Relaxed structures: Ag3Cu3Sn2

In Ag3Cu3Sn2, every Sn atom was replaced by Al or In. Each began in the structure of Ag3Cu3Sn2, and the atoms and the lattice relaxed within its symmetry.

Ag3Cu3Al2 (Pm), relaxed in LDA (VASP):
{"group": "Pm", "cell": {"a": 4.791, "b": 4.306, "c": 5.318, "beta": 92.55}, "sites": [["Ag", "1a", 0.1454, 0, 0.2268], ["Ag", "1a", 0.659, 0, 0.4993], ["Ag", "1b", 0.8643, 0.5, 0.7769], ["Al", "1a", 0.6442, 0, 0.9988], ["Al", "1b", 0.323, 0.5, 0.502], ["Cu", "1a", 0.1843, 0, 0.737], ["Cu", "1b", 0.3626, 0.5, 0.9995], ["Cu", "1b", 0.8172, 0.5, 0.2597]]}

Ag3Cu3In2 (Pm), relaxed in LDA (VASP):
{"group": "Pm", "cell": {"a": 4.917, "b": 4.464, "c": 5.546, "beta": 92.31}, "sites": [["Ag", "1a", 0.1505, 0, 0.2313], ["Ag", "1a", 0.6825, 0, 0.496], ["Ag", "1b", 0.8614, 0.5, 0.7703], ["Cu", "1a", 0.1705, 0, 0.7459], ["Cu", "1b", 0.337, 0.5, 0.0047], ["Cu", "1b", 0.8238, 0.5, 0.2518], ["In", "1a", 0.6436, 0, 0.9951], ["In", "1b", 0.3308, 0.5, 0.5049]]}

Ag3Cu3Al2 (Pm), held on the lattice of Ag3Cu3Sn2, relaxed in LDA (VASP):
{"group": "Pm", "cell": {"a": 4.936, "b": 4.467, "c": 5.644, "beta": 91.12}, "sites": [["Ag", "1a", 0.1486, 0, 0.2325], ["Ag", "1a", 0.6625, 0, 0.5015], ["Ag", "1b", 0.8662, 0.5, 0.7743], ["Al", "1a", 0.6502, 0, 0.0025], ["Al", "1b", 0.3169, 0.5, 0.5009], ["Cu", "1a", 0.1943, 0, 0.7478], ["Cu", "1b", 0.3614, 0.5, 0.991], ["Cu", "1b", 0.7998, 0.5, 0.2494]]}
